Relaxed structures from a DFT study of O on N's site in Si3N4 (P63/m); 2c (on the threefold axis) N site

They can include metastable forms, forms that only their symmetry keeps from distorting, and reference structures, such as a clean host or a free molecule. Many lattices were held, and may come from another functional.

A supercell with the defect (47 N, 1 O and 36 Si atoms, charge -1), relaxed in r2SCAN:
84
Lattice="3.8027 -6.5864 5.8111 -7.6053 0 5.8111 -3.8027 -6.5864 -5.8111" pbc="T T T"
N -2.788 -8.757 -2.183
N -6.268 -6.408 -2.163
N -2.395 -4.609 -2.202
N -4.786 -4.441 -0.759
N -1.009 -11.166 -0.71
Si -3.588 -9.257 -0.726
N -5.178 -8.552 -0.723
N -8.972 -6.791 -0.728
N -1.419 -6.79 -0.731
Si -6.2 -5.437 -0.733
Si -1.588 -5.064 -0.743
N -1.394 -1.973 -0.733
Si -0.131 -12.003 0.727
N -7.61 -8.778 0.739
N -2.767 -8.759 0.725
O 0.029 -8.57 0.73
Si -6.021 -8.104 0.729
Si -9.001 -7.73 0.73
Si -1.376 -7.729 0.724
N -6.18 -6.379 0.728
N -2.415 -4.615 0.717
Si -4.003 -3.922 0.697
N -3.808 -2.207 0.711
Si -2.22 -1.504 0.722
Si -2.477 -12.03 2.196
Si -5.412 -11.65 2.192
N -1.005 -11.166 2.162
N -3.827 -10.963 2.187
Si -3.591 -9.257 2.175
N -5.182 -8.553 2.181
N -8.959 -6.795 2.194
N -1.434 -6.79 2.178
Si -6.199 -5.434 2.18
Si 1.389 -5.427 2.186
Si -9.137 -5.055 2.168
Si -1.589 -5.066 2.175
N -7.557 -4.376 2.192
N -4.798 -4.422 2.166
N 0 -4.388 2.178
Si -7.393 -2.658 2.181
Si 0.206 -2.669 2.173
N -1.387 -1.972 2.176
Si -0.211 -10.555 3.539
N -2.796 -8.753 3.63
N -0.026 -8.82 3.581
Si -6.025 -8.118 3.641
Si 1.558 -8.128 3.62
Si -8.978 -7.752 3.636
Si -1.383 -7.751 3.622
N -6.184 -6.385 3.636
N 1.317 -6.415 3.61
N -2.43 -4.617 3.628
Si -4.011 -3.915 3.626
N -6.594 -2.156 3.637
N -3.81 -2.206 3.622
Si -2.223 -1.527 3.633
Si -5.18 -1.149 3.637
N -6.207 -11.199 3.658
Si -7.819 -10.544 3.729
N -7.611 -8.808 3.691
Si -5.337 -11.639 5.101
N -3.756 -10.963 5.08
Si -3.59 -9.249 5.088
N -5.182 -8.554 5.093
N -1.426 -6.796 5.074
Si -6.212 -5.42 5.085
Si 1.323 -5.448 5.063
Si -1.609 -5.069 5.086
N -7.601 -4.387 5.079
N -4.813 -4.401 5.084
N -0.027 -4.377 5.073
Si -7.403 -2.664 5.088
N -6.13 -11.16 6.541
N -2.785 -8.744 6.539
Si -6.014 -8.086 6.538
Si -1.371 -7.735 6.536
N -6.144 -6.351 6.535
N 1.222 -6.39 6.537
N -2.441 -4.621 6.543
N -6.56 -2.224 6.537
Si -4.025 -3.907 6.563
N -5.186 -8.553 7.985
N -1.424 -6.79 7.994
N -4.806 -4.417 8.031

A supercell with the defect (119 N, 1 O and 90 Si atoms, charge -1), relaxed in r2SCAN:
210
Lattice="0 -13.1728 0 -11.408 -6.5864 0 0 0 -14.5277" pbc="T T T"
N -9.933 -17.738 -13.801
N -6.584 -15.331 -13.801
O -11.376 -15.159 -13.801
Si -9.816 -14.673 -13.801
Si -5.173 -14.317 -13.801
N -2.579 -12.97 -13.801
N -9.949 -12.937 -13.801
Si -0.131 -11.997 -13.801
N -6.246 -11.201 -13.801
Si -7.826 -10.482 -13.801
N -10.357 -8.807 -13.801
N -7.606 -8.771 -13.801
N -2.76 -8.759 -13.801
Si -6.015 -8.1 -13.801
Si -8.998 -7.722 -13.801
Si -1.37 -7.731 -13.801
N -6.18 -6.375 -13.801
N -2.416 -4.615 -13.801
Si -3.998 -3.911 -13.801
N -3.803 -2.199 -13.801
Si -2.214 -1.494 -13.801
Si -9.142 -18.22 -12.361
Si -7.392 -15.831 -12.352
N -8.985 -15.136 -12.354
N -1.006 -11.16 -12.36
Si -3.584 -9.256 -12.354
Si -11.199 -9.248 -12.355
N -5.171 -8.546 -12.352
N -5.233 -13.374 -12.342
Si -10.019 -12.007 -12.347
Si -2.477 -12.026 -12.329
Si -5.411 -11.649 -12.347
N -11.407 -10.971 -12.341
N -8.621 -10.985 -12.338
N -3.83 -10.96 -12.335
N -8.963 -6.786 -12.338
N -1.42 -6.789 -12.343
Si -6.202 -5.43 -12.348
Si -1.586 -5.066 -12.346
N -7.56 -4.373 -12.335
N -4.798 -4.421 -12.349
N -1.385 -1.967 -12.348
Si -0.213 -10.547 -10.983
N -10.004 -17.782 -10.912
N -6.595 -15.337 -10.892
Si -9.833 -14.706 -10.906
Si -5.187 -14.325 -10.893
N -10.004 -12.973 -10.897
N -2.479 -12.993 -10.875
N -6.237 -11.204 -10.887
Si -7.815 -10.493 -10.889
N -10.389 -8.753 -10.897
N -7.599 -8.78 -10.883
N -2.787 -8.763 -10.894
N -0.011 -8.808 -10.941
Si -6.007 -8.104 -10.897
Si -1.378 -7.755 -10.902
Si -8.979 -7.736 -10.898
N -6.182 -6.38 -10.893
N -2.423 -4.617 -10.89
Si -4.009 -3.919 -10.894
N -3.815 -2.206 -10.893
Si -2.227 -1.525 -10.895
Si -9.199 -18.238 -9.453
N -1.006 -11.014 -9.469
Si -7.402 -15.847 -9.446
N -8.989 -15.146 -9.447
N -5.223 -13.379 -9.436
Si -10.027 -12.022 -9.445
Si -2.418 -12.021 -9.447
Si -5.393 -11.655 -9.44
N -11.406 -10.978 -9.44
N -8.627 -10.999 -9.439
N -3.803 -10.978 -9.434
Si -11.199 -9.258 -9.448
Si -3.592 -9.265 -9.444
N -5.176 -8.557 -9.441
N -9.011 -6.792 -9.44
N -1.403 -6.8 -9.446
Si -6.224 -5.431 -9.442
Si -1.588 -5.074 -9.443
N -7.603 -4.392 -9.438
N -4.819 -4.416 -9.44
N -1.378 -1.971 -9.444
N -10.032 -17.792 -7.993
N -6.593 -15.35 -7.99
Si -9.821 -14.698 -7.994
Si -5.189 -14.331 -7.99
N -9.999 -12.971 -7.99
N -2.391 -12.966 -7.987
N -6.232 -11.203 -7.987
Si -7.817 -10.5 -7.989
Si -0.212 -10.509 -8.01
N -10.393 -8.761 -7.991
N -7.607 -8.783 -7.987
N -2.786 -8.763 -7.99
N -0.003 -8.788 -7.998
Si -6.014 -8.108 -7.991
Si -8.989 -7.741 -7.991
Si -1.381 -7.748 -7.993
N -6.195 -6.383 -7.989
N -2.427 -4.624 -7.99
Si -4.011 -3.914 -7.99
N -3.804 -2.197 -7.988
Si -2.212 -1.516 -7.991
Si -9.202 -18.241 -6.537
Si -7.401 -15.85 -6.537
N -8.986 -15.146 -6.537
N -5.217 -13.381 -6.537
Si -10.027 -12.022 -6.537
Si -2.415 -12.016 -6.537
Si -5.393 -11.655 -6.537
N -8.625 -11 -6.537
N -3.802 -10.979 -6.538
N -1.013 -10.997 -6.537
Si -11.2 -9.262 -6.537
Si -3.593 -9.263 -6.537
N -5.178 -8.558 -6.537
N -9.017 -6.794 -6.537
N -1.407 -6.798 -6.537
Si -6.225 -5.433 -6.537
Si -1.591 -5.073 -6.537
N -7.607 -4.394 -6.538
N -4.82 -4.413 -6.537
N 0 -4.394 -6.538
N -1.378 -1.973 -6.537
N -10.032 -17.792 -5.081
N -6.593 -15.35 -5.085
Si -9.821 -14.698 -5.081
Si -5.19 -14.331 -5.085
N -9.999 -12.971 -5.085
N -2.391 -12.966 -5.088
N -6.232 -11.203 -5.087
Si -7.817 -10.5 -5.085
Si -0.212 -10.509 -5.065
N -10.393 -8.761 -5.084
N -7.607 -8.783 -5.087
N -2.786 -8.763 -5.085
N -0.003 -8.788 -5.076
Si -6.014 -8.108 -5.084
Si -8.989 -7.741 -5.083
Si -1.381 -7.748 -5.082
N -6.195 -6.383 -5.086
N -2.427 -4.624 -5.085
Si -4.011 -3.914 -5.084
N -3.805 -2.197 -5.086
Si -2.212 -1.516 -5.084
Si -9.199 -18.238 -3.621
Si -7.402 -15.847 -3.629
N -8.989 -15.146 -3.627
N -5.223 -13.379 -3.638
Si -10.027 -12.022 -3.629
Si -2.418 -12.021 -3.627
Si -5.393 -11.655 -3.634
N -11.406 -10.978 -3.634
N -8.627 -10.999 -3.635
N -3.803 -10.978 -3.641
N -1.006 -11.014 -3.605
Si -11.199 -9.258 -3.627
Si -3.592 -9.265 -3.631
N -5.176 -8.557 -3.633
N -9.012 -6.792 -3.634
N -1.403 -6.8 -3.629
Si -6.224 -5.431 -3.632
Si -1.588 -5.074 -3.631
N -7.603 -4.392 -3.637
N -4.819 -4.416 -3.634
N -1.378 -1.971 -3.631
N -10.004 -17.782 -2.163
N -6.595 -15.337 -2.183
Si -9.833 -14.706 -2.168
Si -5.187 -14.325 -2.181
N -10.004 -12.972 -2.177
N -2.479 -12.993 -2.199
N -6.236 -11.204 -2.187
Si -7.815 -10.493 -2.185
N -10.389 -8.753 -2.177
N -7.599 -8.78 -2.191
N -2.787 -8.763 -2.18
Si -6.007 -8.104 -2.177
Si -1.378 -7.755 -2.172
Si -8.979 -7.736 -2.176
N -6.182 -6.38 -2.182
N -2.423 -4.617 -2.184
Si -4.009 -3.919 -2.18
N -3.815 -2.206 -2.182
Si -2.227 -1.525 -2.179
Si -0.213 -10.547 -2.091
N -0.011 -8.808 -2.133
Si -9.142 -18.22 -0.714
Si -7.392 -15.831 -0.723
N -8.985 -15.136 -0.72
N -5.233 -13.374 -0.733
Si -10.019 -12.007 -0.728
Si -2.477 -12.026 -0.746
Si -5.411 -11.649 -0.727
N -1.006 -11.16 -0.714
N -11.407 -10.971 -0.734
N -8.621 -10.985 -0.736
N -3.83 -10.96 -0.739
Si -3.584 -9.256 -0.721
Si -11.199 -9.248 -0.72
N -5.171 -8.546 -0.723
N -8.963 -6.786 -0.736
N -1.42 -6.789 -0.731
Si -6.202 -5.43 -0.727
Si -1.586 -5.066 -0.729
N -7.56 -4.373 -0.74
N -4.798 -4.422 -0.725
N -1.385 -1.967 -0.727

A supercell with the defect (47 N, 1 O and 36 Si atoms, charge -1), relaxed in HSE06:
84
Lattice="3.7991 -6.5802 5.8041 -7.5982 0 5.8041 -3.7991 -6.5802 -5.8041" pbc="T T T"
N -2.784 -8.748 -2.178
N -6.265 -6.404 -2.158
N -2.392 -4.602 -2.198
N -4.783 -4.437 -0.757
N -1.006 -11.164 -0.71
Si -3.583 -9.247 -0.723
N -5.173 -8.544 -0.721
N -8.965 -6.782 -0.727
N -1.418 -6.78 -0.73
Si -6.196 -5.433 -0.73
Si -1.586 -5.056 -0.74
N -1.391 -1.971 -0.732
Si -0.132 -12.001 0.726
N -7.605 -8.768 0.739
N -2.764 -8.747 0.725
O 0.029 -8.557 0.729
Si -6.016 -8.097 0.729
Si -8.994 -7.719 0.73
Si -1.374 -7.718 0.724
N -6.175 -6.373 0.729
N -2.414 -4.609 0.717
Si -4 -3.917 0.697
N -3.802 -2.204 0.711
Si -2.215 -1.503 0.722
Si -2.475 -12.021 2.196
Si -5.406 -11.636 2.19
N -1.001 -11.165 2.161
N -3.822 -10.951 2.185
Si -3.587 -9.246 2.173
N -5.177 -8.545 2.179
N -8.952 -6.787 2.193
N -1.432 -6.78 2.176
Si -6.195 -5.429 2.178
Si 1.387 -5.422 2.185
Si -1.588 -5.058 2.173
Si -9.13 -5.049 2.166
N -7.551 -4.37 2.19
N -4.794 -4.418 2.164
N 0 -4.383 2.177
Si -7.384 -2.655 2.178
Si 0.208 -2.666 2.172
N -1.383 -1.97 2.175
Si -0.212 -10.546 3.536
N -0.027 -8.813 3.577
N -2.792 -8.743 3.626
Si -6.019 -8.112 3.638
Si 1.556 -8.123 3.616
Si -8.968 -7.743 3.633
Si -1.379 -7.741 3.619
N -6.18 -6.379 3.632
N 1.312 -6.411 3.605
N -2.428 -4.611 3.625
Si -4.009 -3.911 3.622
N -6.586 -2.153 3.633
N -3.806 -2.204 3.618
Si -2.22 -1.527 3.63
Si -5.173 -1.146 3.633
N -6.201 -11.186 3.654
Si -7.812 -10.534 3.725
N -7.605 -8.8 3.687
Si -5.333 -11.626 5.095
N -3.753 -10.951 5.075
Si -3.585 -9.24 5.083
N -5.176 -8.544 5.088
N -1.423 -6.786 5.069
Si -6.207 -5.414 5.079
Si 1.321 -5.446 5.057
Si -1.606 -5.061 5.081
N -7.593 -4.381 5.073
N -4.809 -4.397 5.079
N -0.026 -4.372 5.068
Si -7.393 -2.661 5.082
N -6.128 -11.152 6.534
N -2.779 -8.734 6.532
Si -6.008 -8.076 6.531
Si -1.366 -7.725 6.529
N 1.222 -6.386 6.53
N -6.137 -6.344 6.528
N -2.44 -4.614 6.536
N -6.552 -2.222 6.53
Si -4.023 -3.902 6.557
N -5.18 -8.544 7.976
N -1.421 -6.781 7.984
N -4.803 -4.413 8.023

A supercell with the defect (47 N, 1 O and 36 Si atoms, charge -1), relaxed in PBEsol:
84
Lattice="3.8129 -6.6042 5.8211 -7.6259 0 5.8211 -3.8129 -6.6042 -5.8211" pbc="T T T"
N -2.785 -8.778 -2.184
N -6.295 -6.436 -2.164
N -2.406 -4.608 -2.204
N -4.809 -4.455 -0.76
N -1.014 -11.208 -0.707
Si -3.586 -9.281 -0.725
N -5.186 -8.582 -0.723
N -8.998 -6.795 -0.729
N -1.417 -6.797 -0.731
Si -6.225 -5.46 -0.733
Si -1.595 -5.065 -0.742
N -1.388 -1.983 -0.733
Si -0.135 -12.061 0.729
N -7.635 -8.798 0.741
N -2.765 -8.776 0.727
O 0.027 -8.613 0.732
Si -6.035 -8.136 0.731
Si -9.023 -7.737 0.733
Si -1.37 -7.743 0.726
N -6.202 -6.405 0.73
N -2.428 -4.618 0.719
Si -4.025 -3.93 0.699
N -3.814 -2.211 0.713
Si -2.217 -1.516 0.725
Si -2.49 -12.07 2.203
Si -5.43 -11.666 2.196
N -1.009 -11.209 2.164
N -3.835 -10.99 2.191
Si -3.589 -9.28 2.179
N -5.19 -8.584 2.185
N -8.983 -6.8 2.199
N -1.432 -6.797 2.181
Si -6.225 -5.457 2.185
Si 1.385 -5.451 2.19
Si -9.169 -5.054 2.171
Si -1.597 -5.068 2.179
N -7.578 -4.385 2.196
N -4.821 -4.435 2.169
N 0.001 -4.399 2.183
Si -7.4 -2.665 2.184
Si 0.219 -2.678 2.179
N -1.381 -1.982 2.182
Si -0.223 -10.583 3.545
N -2.792 -8.771 3.636
N -0.027 -8.846 3.588
Si -6.038 -8.152 3.647
Si 1.566 -8.163 3.627
Si -8.994 -7.762 3.643
Si -1.376 -7.76 3.63
N -6.206 -6.412 3.642
N 1.31 -6.444 3.617
N -2.443 -4.62 3.634
Si -4.034 -3.924 3.633
N -6.6 -2.158 3.644
N -3.821 -2.212 3.629
Si -2.225 -1.542 3.642
Si -5.185 -1.14 3.644
N -6.228 -11.215 3.664
Si -7.852 -10.571 3.737
N -7.633 -8.832 3.698
Si -5.358 -11.655 5.112
N -3.767 -10.99 5.09
Si -3.587 -9.273 5.098
N -5.189 -8.584 5.102
N -1.425 -6.801 5.084
Si 1.32 -5.471 5.071
Si -6.237 -5.445 5.094
Si -1.616 -5.068 5.096
N -7.621 -4.398 5.088
N -4.836 -4.416 5.094
N -0.025 -4.387 5.083
Si -7.41 -2.673 5.097
Si -1.362 -7.743 6.548
N -6.166 -6.381 6.548
N 1.223 -6.416 6.549
N -6.566 -2.229 6.549
N -6.161 -11.172 6.553
N -2.779 -8.763 6.551
Si -6.03 -8.122 6.55
N -2.455 -4.621 6.555
Si -4.05 -3.913 6.576
N -5.192 -8.583 8
N -1.424 -6.795 8.008
N -4.829 -4.432 8.047
